Computed properties of Ta5O12 (C2)

This crystal was derived from Nb5O12 (C2; itself made from V5O12 by substitution) by replacing Nb by Ta.

The DFT code relaxed the cell in PBE, with the DFT code's soft PAW datasets, plane waves to 420 eV, Gaussian smearing of 0.1 eV. A copy was also relaxed with the machine-learned potential CHGNet 0.3.0.

Computing times, on virtual CPUs of a shared Intel Xeon (Granite Rapids) server
Method | k-points | One run
PBE | 5×5×6 | 3.2 min on 2 CPUs
r2SCAN | 5×5×6 | 5.5 min on 4 CPUs
CHGNet 0.3.0 | n/a | under 1 s on 1 CPU
One run is the wall time to compute the 17-atom cell from scratch, at fixed geometry with those k-points, plus any analysis of its bands, orbitals and charges, which differs between methods.

data_Ta5O12
_symmetry_space_group_name_H-M 'C2'
_symmetry_Int_Tables_number 5
_cell_length_a 11.673
_cell_length_b 7.826
_cell_length_c 6.658
_cell_angle_alpha 90
_cell_angle_beta 107.83
_cell_angle_gamma 90
loop_
_atom_site_label
_atom_site_fract_x
_atom_site_fract_y
_atom_site_fract_z
O1 0.4197 0.4505 0.1895
O2 0.2459 0.1981 0.021
O3 0.1212 0.1216 0.4571
O4 0.1653 0.4739 0.2228
O5 0.2029 0.4368 0.7108
O6 0.3812 0.2699 0.5222
Ta1 0.2584 0.4426 0.0262
Ta2 0.2843 0.0786 0.5076
Ta3 0 0.9539 0.5

At 0 K, PBE finds no imaginary vibration at the zone centre.

Formation energy (eV/atom): PBE gives −2.654
Volume per atom (Å³): PBE gives 17.03, CHGNet 0.3.0 gives 16.39
Bulk modulus (GPa): CHGNet 0.3.0 gives 35
Highest phonon at Γ (cm⁻¹): PBE gives 878, CHGNet 0.3.0 gives 793

It has no band gap in PBE, and the states at the Fermi level are mainly Ta d.